Relaxed structures from a DFT study of In2O3 (Ia-3) with La on 6.25% of the In sites (1.9×10²¹ cm⁻³); periodic array of neutral dopants, site beside 6 O, at the undoped r2SCAN lattice

They can include metastable forms, forms that only their symmetry keeps from distorting, and reference structures, such as a clean host or a free molecule. Many lattices were held, and may come from another functional.

A doped cell (In15LaO24), relaxed in r2SCAN on the undoped crystal's lattice:
{"group": "C2", "cell": {"a": 14.364, "b": 10.157, "c": 10.157, "beta": 135.0}, "sites": [["In", "2a", 0, 0.4662, 0], ["In", "2b", 0, 0.0335, 0.5], ["In", "2b", 0, 0.5329, 0.5], ["In", "4c", 0.0332, 0.2542, 0.7801], ["In", "4c", 0.036, 0.7469, 0.2886], ["In", "4c", 0.2459, 0.7552, 0.7495], ["In", "4c", 0.246, 0.503, 0.9655], ["In", "4c", 0.2475, 0.4988, 0.4618], ["In", "4c", 0.2476, 0.2464, 0.7488], ["La", "2a", 0, 0.9692, 0], ["O", "4c", 0.1089, 0.6179, 0.2039], ["O", "4c", 0.109, 0.8821, 0.5145], ["O", "4c", 0.1094, 0.3818, 0.7038], ["O", "4c", 0.1134, 0.6523, 0.7513], ["O", "4c", 0.1173, 0.1521, 0.4754], ["O", "4c", 0.1178, 0.3441, 0.2559], ["O", "4c", 0.119, 0.1299, 0.0147], ["O", "4c", 0.1276, 0.8395, 0.9737], ["O", "4c", 0.1523, 0.3961, 0.0211], ["O", "4c", 0.153, 0.1084, 0.7828], ["O", "4c", 0.1586, 0.6088, 0.528], ["O", "4c", 0.1648, 0.8791, 0.3038]]}

A doped cell (In15LaO24), relaxed in r2SCAN on the undoped crystal's lattice:
{"group": "R-3", "cell": {"a": 14.364, "c": 8.796}, "sites": [["In", "9e", 0, 0.5, 0], ["In", "18f", 0.0079, 0.7664, 0.0257], ["In", "18f", 0.0736, 0.1798, 0.6408], ["La", "3a", 0, 0, 0], ["O", "18f", 0.0024, 0.7279, 0.2674], ["O", "18f", 0.0087, 0.4828, 0.7585], ["O", "18f", 0.064, 0.1619, 0.3887], ["O", "18f", 0.0778, 0.9076, 0.8782]]}
